Relaxed structures: SbGaSe2Te

Sheets with different numbers of (100) layers were taken from layered SbGaSe2Te, stacked as in the bulk. Indices refer to the conventional cell of the ordered crystal (Cm). Each sheet stands free in vacuum, and its atoms and in-plane lattice relaxed.

SbGaSe2Te (Cm), relaxed in PBE+D3(BJ) (VASP):
{"group": "Cm", "cell": {"a": 18.759, "b": 3.948, "c": 6.914, "beta": 96.9}, "sites": [["Ga", "2a", 0.0863, 0, 0.698], ["Ga", "2a", 0.4017, 0, 0.799], ["Sb", "2a", 0.0859, 0.5, 0.195], ["Sb", "2a", 0.4002, 0.5, 0.3021], ["Se", "2a", 0.1596, 0.5, 0.872], ["Se", "2a", 0.1644, 0, 0.4016], ["Se", "2a", 0.4906, 0.5, 0.9626], ["Se", "2a", 0.4988, 0, 0.5302], ["Te", "2a", 0.3096, 0, 0.0911], ["Te", "2a", 0.3157, 0.5, 0.6193]]}

A sheet of SbGaSe2Te (Cm), 1 layer, relaxed in PBE+D3(BJ) (VASP):
10
Lattice="4.0654 0 0 0 6.626 0 0 0 19.6083" pbc="T T F"
Se 2.033 6.284 5.902
Se 0 2.894 6.369
Ga 0 5.21 7.002
Sb 2.033 1.521 7.88
Se 0 6.425 9.113
Se 2.033 3.577 10.229
Sb 0 1.816 11.449
Ga 2.033 4.673 12.371
Te 2.033 0.475 13.196
Te 0 3.564 13.729

A sheet of SbGaSe2Te (Cm), 2 layers, relaxed in PBE+D3(BJ) (VASP):
20
Lattice="3.9488 0 0 0 6.8932 0 0 0 28.9198" pbc="T T F"
Se 0 2.481 6.492
Se 1.974 5.716 6.559
Sb 1.974 1.209 7.925
Ga 0 4.697 7.916
Se 1.974 3.708 9.595
Se 0 6.695 9.712
Sb 0 2.34 11.396
Ga 1.974 5.754 11.367
Te 0 4.712 12.978
Te 1.974 1.076 13.085
Se 1.974 3.496 15.833
Se 0 6.746 15.918
Sb 0 2.236 17.293
Ga 1.974 5.709 17.279
Se 0 4.746 18.941
Se 1.974 0.84 19.068
Sb 1.974 3.376 20.746
Ga 0 6.78 20.72
Te 1.974 5.749 22.339
Te 0 2.108 22.43
